Relaxed structures: HfN

In HfN, one Hf atom in 27 was replaced by Cu, Lu or Au. All runs used one cell of 54 atoms, in which the atoms and the lattice relaxed.

HfN (Fm-3m), relaxed in optPBE-vdW (VASP):
{"group": "Fm-3m", "cell": {"a": 4.547}, "sites": [["Hf", "4a", 0, 0, 0], ["N", "4b", 0, 0, 0.5]]}

Cu substituting for Hf in HfN (Fm-3m), 1 in 27, relaxed in r2SCAN (our DFT code):
{"group": "R3m", "cell": {"a": 9.593, "c": 23.52}, "sites": [["Cu", "3a", 0, 0, 0.018], ["Hf", "3a", 0, 0, 0.3339], ["Hf", "3a", 0, 0, 0.6676], ["Hf", "9b", 0.1086, 0.2171, 0.5546], ["Hf", "9b", 0.1091, 0.2182, 0.8915], ["Hf", "9b", 0.1108, 0.2216, 0.2228], ["Hf", "9b", 0.2171, 0.1086, 0.4462], ["Hf", "9b", 0.2213, 0.1106, 0.111], ["Hf", "9b", 0.2222, 0.1111, 0.7781], ["Hf", "18c", 0.0052, 0.3377, 0.6668], ["N", "3a", 0, 0, 0.1672], ["N", "3a", 0, 0, 0.5001], ["N", "3a", 0, 0, 0.8337], ["N", "9b", 0.1042, 0.5521, 0.7239], ["N", "9b", 0.1099, 0.5549, 0.0554], ["N", "9b", 0.1109, 0.5555, 0.3894], ["N", "9b", 0.2195, 0.439, 0.61], ["N", "9b", 0.2219, 0.4437, 0.2788], ["N", "9b", 0.2221, 0.111, 0.2784], ["N", "18c", 0.0016, 0.3333, 0.8339]]}

Cu substituting for Hf in HfN (Fm-3m), 1 in 27, relaxed in PBEsol (our DFT code):
{"group": "R3m", "cell": {"a": 9.541, "c": 23.401}, "sites": [["Cu", "3a", 0, 0, 0.0191], ["Hf", "3a", 0, 0, 0.3338], ["Hf", "3a", 0, 0, 0.6677], ["Hf", "9b", 0.109, 0.218, 0.5548], ["Hf", "9b", 0.1093, 0.2186, 0.8912], ["Hf", "9b", 0.1107, 0.2214, 0.2229], ["Hf", "9b", 0.218, 0.109, 0.4459], ["Hf", "9b", 0.2218, 0.1109, 0.1112], ["Hf", "9b", 0.2218, 0.1109, 0.7781], ["Hf", "18c", 0.0045, 0.3371, 0.6667], ["N", "3a", 0, 0, 0.167], ["N", "3a", 0, 0, 0.5], ["N", "3a", 0, 0, 0.8339], ["N", "9b", 0.1049, 0.5525, 0.7237], ["N", "9b", 0.1102, 0.5551, 0.0556], ["N", "9b", 0.1106, 0.5553, 0.3893], ["N", "9b", 0.2199, 0.4399, 0.6101], ["N", "9b", 0.2221, 0.4441, 0.945], ["N", "9b", 0.2221, 0.4442, 0.2785], ["N", "18c", 0.001, 0.3334, 0.8339]]}

Cu substituting for Hf in HfN (Fm-3m), 1 in 27, relaxed in optPBE-vdW (VASP):
{"group": "R3m", "cell": {"a": 9.641, "c": 23.635}, "sites": [["Cu", "3a", 0, 0, 0.0166], ["Hf", "3a", 0, 0, 0.3339], ["Hf", "3a", 0, 0, 0.6677], ["Hf", "9b", 0.1088, 0.2176, 0.5547], ["Hf", "9b", 0.1092, 0.2184, 0.8913], ["Hf", "9b", 0.1107, 0.2214, 0.2229], ["Hf", "9b", 0.2175, 0.1087, 0.4461], ["Hf", "9b", 0.2213, 0.1107, 0.111], ["Hf", "9b", 0.2219, 0.111, 0.7781], ["Hf", "18c", 0.0048, 0.3374, 0.6668], ["N", "3a", 0, 0, 0.1671], ["N", "3a", 0, 0, 0.5002], ["N", "3a", 0, 0, 0.8338], ["N", "9b", 0.1037, 0.5518, 0.7241], ["N", "9b", 0.1101, 0.555, 0.0556], ["N", "9b", 0.1108, 0.5554, 0.3894], ["N", "9b", 0.2195, 0.439, 0.61], ["N", "9b", 0.222, 0.4439, 0.2787], ["N", "9b", 0.2222, 0.4444, 0.945], ["N", "18c", 0.0013, 0.3334, 0.8339]]}

Cu substituting for Hf in HfN (Fm-3m), 1 in 27, relaxed in HSE06 (our DFT code):
{"group": "R3m", "cell": {"a": 9.585, "c": 23.485}, "sites": [["Cu", "3a", 0, 0, 0.0102], ["Hf", "3a", 0, 0, 0.3339], ["Hf", "3a", 0, 0, 0.6677], ["Hf", "9b", 0.1084, 0.2168, 0.5548], ["Hf", "9b", 0.1092, 0.2185, 0.8914], ["Hf", "9b", 0.1107, 0.2214, 0.2229], ["Hf", "9b", 0.2167, 0.1084, 0.4465], ["Hf", "9b", 0.22, 0.11, 0.1106], ["Hf", "9b", 0.2218, 0.1109, 0.7783], ["Hf", "18c", 0.005, 0.3379, 0.6671], ["N", "3a", 0, 0, 0.1673], ["N", "3a", 0, 0, 0.5005], ["N", "3a", 0, 0, 0.8338], ["N", "9b", 0.1044, 0.5522, 0.7243], ["N", "9b", 0.11, 0.555, 0.0557], ["N", "9b", 0.111, 0.2221, 0.7229], ["N", "9b", 0.2193, 0.4387, 0.6101], ["N", "9b", 0.2218, 0.4436, 0.2789], ["N", "9b", 0.2219, 0.1109, 0.2784], ["N", "18c", 0.0015, 0.3333, 0.834]]}

Lu substituting for Hf in HfN (Fm-3m), 1 in 27, relaxed in r2SCAN (our DFT code):
{"group": "Fm-3m", "cell": {"a": 13.593}, "sites": [["Hf", "24e", 0, 0, 0.3339], ["Hf", "32f", 0.1668, 0.1668, 0.3332], ["Hf", "48h", 0, 0.1671, 0.1671], ["Lu", "4a", 0, 0, 0], ["N", "4b", 0, 0, 0.5], ["N", "24e", 0, 0, 0.1694], ["N", "32f", 0.1666, 0.1666, 0.1666], ["N", "48i", 0, 0.1664, 0.3336]]}

Lu substituting for Hf in HfN (Fm-3m), 1 in 27, relaxed in PBEsol (our DFT code):
{"group": "Fm-3m", "cell": {"a": 13.521}, "sites": [["Hf", "24e", 0, 0, 0.334], ["Hf", "32f", 0.1668, 0.1668, 0.3332], ["Hf", "48h", 0, 0.167, 0.167], ["Lu", "4a", 0, 0, 0], ["N", "4b", 0, 0, 0.5], ["N", "24e", 0, 0, 0.1693], ["N", "32f", 0.1666, 0.1666, 0.1666], ["N", "48i", 0, 0.1664, 0.3336]]}

Lu substituting for Hf in HfN (Fm-3m), 1 in 27, relaxed in optPBE-vdW (VASP):
{"group": "Fm-3m", "cell": {"a": 13.661}, "sites": [["Hf", "24e", 0, 0, 0.334], ["Hf", "32f", 0.1668, 0.1668, 0.3332], ["Hf", "48h", 0, 0.167, 0.167], ["Lu", "4a", 0, 0, 0], ["N", "4b", 0, 0, 0.5], ["N", "24e", 0, 0, 0.1697], ["N", "32f", 0.1666, 0.1666, 0.1666], ["N", "48i", 0, 0.1664, 0.3336]]}

Lu substituting for Hf in HfN (Fm-3m), 1 in 27, relaxed in HSE06 (our DFT code):
{"group": "Fm-3m", "cell": {"a": 13.582}, "sites": [["Hf", "24e", 0, 0, 0.334], ["Hf", "32f", 0.1668, 0.1668, 0.3332], ["Hf", "48h", 0, 0.167, 0.167], ["Lu", "4a", 0, 0, 0], ["N", "4b", 0, 0, 0.5], ["N", "24e", 0, 0, 0.1696], ["N", "32f", 0.1667, 0.1667, 0.1667], ["N", "48i", 0, 0.1664, 0.3336]]}

Au substituting for Hf in HfN (Fm-3m), 1 in 27, relaxed in r2SCAN (our DFT code):
54
Lattice="0.0004 6.8053 6.8056 6.811 0 6.806 6.8105 6.8053 0.0005" pbc="T T T"
Hf 6.797 4.56 2.241
N 2.259 2.264 2.255
Hf 4.528 2.274 2.263
Hf 2.265 4.527 2.276
N 4.531 4.541 2.264
Hf 9.062 6.809 2.278
N 6.761 6.809 2.43
Hf 2.262 2.284 4.52
N 4.529 2.274 4.531
N 2.26 4.548 4.539
Hf 4.53 4.542 4.531
N 6.802 4.529 4.52
N 4.52 6.809 4.521
N 9.086 6.809 4.52
N 6.802 9.089 4.52
Hf 6.798 2.244 4.557
Hf 6.809 6.809 4.603
Hf 11.373 6.809 4.573
Hf 9.051 2.28 6.799
N 6.766 2.426 6.794
N 4.519 4.53 6.8
N 9.086 4.529 6.801
Hf 6.807 4.61 6.801
Hf 11.368 4.582 6.801
N 2.498 6.81 6.786
Hf 4.626 6.809 6.804
N 6.808 6.809 6.8
Hf 9.014 6.809 6.8
N 11.246 6.809 6.798
Hf 6.808 9.009 6.801
Hf 11.369 9.037 6.801
N 4.52 9.089 6.8
N 9.086 9.09 6.801
N 6.766 11.191 6.794
Hf 9.053 11.337 6.799
Au 0.329 6.805 6.868
Hf 6.798 2.253 9.046
Hf 6.806 6.809 9.002
Hf 11.364 6.809 9.028
N 6.803 4.528 9.081
N 4.52 6.809 9.081
N 9.086 6.809 9.081
N 6.803 9.09 9.081
Hf 9.076 9.091 9.082
N 11.341 9.078 9.07
Hf 11.339 11.344 9.07
N 9.069 11.355 9.061
N 6.77 6.81 11.194
Hf 9.043 6.809 11.334
N 9.072 9.071 11.345
Hf 11.341 9.077 11.338
Hf 9.074 11.334 11.325
N 11.34 11.344 11.337
Hf 6.799 4.569 11.361
